Monoclinic La2Zn4Ge2CN from first principles

This crystal was derived from LaZn2GeN (Cmcm) by replacing 50% of the N by C in an ordered pattern.

How was it computed?
VASP relaxed the cell in r2SCAN, with PBE PAW potentials (C, N, Zn, Ge_d, La), a 520 eV cutoff, Gaussian smearing of 0.1 eV. A copy was also relaxed with PBEsol (VASP), the machine-learned potential PET-OMAD-S and optPBE-vdW (VASP).

Computing times, on virtual CPUs of a shared Intel Xeon server
Method | k-points | One run
r2SCAN (VASP) | 9×9×5 | not given
r2SCAN (GPAW) | 9×9×5 | 2 h on 8 CPUs
PBEsol (VASP) | 9×9×5 | not given
optPBE-vdW (VASP) | 9×9×5 | not given
PET-OMAD-S | n/a | under 1 s on 1 CPU
One run is the wall time to compute the 10-atom cell from scratch, at fixed geometry with those k-points, plus any analysis of its bands, orbitals and charges, which differs between methods.

The formation energy's elemental references include diamond-cubic C. optPBE-vdW is a nonlocal van der Waals functional whose exchange was fitted to molecular dimers. The density of states is a broadened average over interpolated bands, and can be 20% or more from the value at the Fermi level itself.

Where are the atoms?
{"space_group": "C2/m (No. 12)", "abc_angstrom": [12.253, 3.895, 7.217], "angles": [90, 90.23, 90], "sites": [["C", "2a", 0, 0, 0], ["N", "2c", 0, 0, 0.5], ["Zn", "4i", 0.8431, 0, 0.0615], ["Zn", "4i", 0.1573, 0, 0.5616], ["Ge", "4i", 0.2655, 0, 0.254], ["La", "4i", 0.544, 0, 0.2527]]}

What does the calculation predict?
Property | r2SCAN | PBEsol | PET-OMAD-S | optPBE-vdW
Formation energy (eV/atom) | −0.431 | −0.351 | −0.330 | −0.364
Volume per atom (Å³) | 17.22 | 16.78 | 16.83 | 17.85
Bulk modulus (GPa) | n/a | n/a | 93 | n/a
Density of states within 0.4 eV of E_F (states/eV per atom) | 0.25 | 0.26 | n/a | 0.27

It has no band gap in r2SCAN.

What is known of its stability?
At 0 K, PET-OMAD-S finds a vibration that is very soft or unstable. Its r2SCAN energy of mixing from LaZn2GeN and LaZn2GeC in the Cmcm structure is −9 meV/atom.